Relaxed structures: Sn2Si4C5Ge

In Sn2Si4C5Ge, a fraction x of the Sn atoms was replaced by Pb. Every composition used one cell of 12 atoms with 2 of these sites, and the atoms and the lattice relaxed.

Sn2Si4C5Ge (Cm), relaxed in PBEsol (GPAW):
{"group": "Cm", "cell": {"a": 17.33, "b": 3.311, "c": 5.977, "beta": 109.3}, "sites": [["C", "2a", 0.0109, 0.5, 0.5479], ["C", "2a", 0.1657, 0, 0.7945], ["C", "2a", 0.1688, 0.5, 0.3763], ["C", "2a", 0.3352, 0, 0.6628], ["C", "2a", 0.4963, 0.5, 0.9678], ["Ge", "2a", 0.3212, 0.5, 0.1641], ["Si", "2a", 0.1248, 0.5, 0.6302], ["Si", "2a", 0.2802, 0, 0.8889], ["Si", "2a", 0.2858, 0.5, 0.4992], ["Si", "2a", 0.4586, 0, 0.7886], ["Sn", "2a", 0.1311, 0, 0.1218], ["Sn", "2a", 0.4713, 0.5, 0.3079]]}

SnPbSi4C5Ge (Cm), relaxed in PBEsol (GPAW):
{"group": "Cm", "cell": {"a": 17.39, "b": 3.331, "c": 6.04, "beta": 109.37}, "sites": [["C", "2a", 0.013, 0.5, 0.56], ["C", "2a", 0.1664, 0, 0.7938], ["C", "2a", 0.1685, 0.5, 0.3769], ["C", "2a", 0.3354, 0, 0.6628], ["C", "2a", 0.4973, 0.5, 0.9604], ["Ge", "2a", 0.3172, 0.5, 0.1606], ["Pb", "2a", 0.4697, 0.5, 0.3059], ["Si", "2a", 0.1255, 0.5, 0.6316], ["Si", "2a", 0.2805, 0, 0.8875], ["Si", "2a", 0.2856, 0.5, 0.5], ["Si", "2a", 0.4593, 0, 0.7887], ["Sn", "2a", 0.1316, 0, 0.1217]]}

Pb2Si4C5Ge (Cm), relaxed in PBEsol (GPAW):
{"group": "Cm", "cell": {"a": 17.473, "b": 3.351, "c": 6.109, "beta": 109.32}, "sites": [["C", "2a", 0.0071, 0, 0.0434], ["C", "2a", 0.1641, 0.5, 0.338], ["C", "2a", 0.3287, 0, 0.6077], ["C", "2a", 0.3325, 0.5, 0.2159], ["C", "2a", 0.4869, 0, 0.4389], ["Ge", "2a", 0.1838, 0, 0.8416], ["Pb", "2a", 0.031, 0, 0.6927], ["Pb", "2a", 0.3675, 0.5, 0.8777], ["Si", "2a", 0.0418, 0.5, 0.2128], ["Si", "2a", 0.2134, 0, 0.4992], ["Si", "2a", 0.2187, 0.5, 0.1142], ["Si", "2a", 0.3745, 0, 0.3678]]}
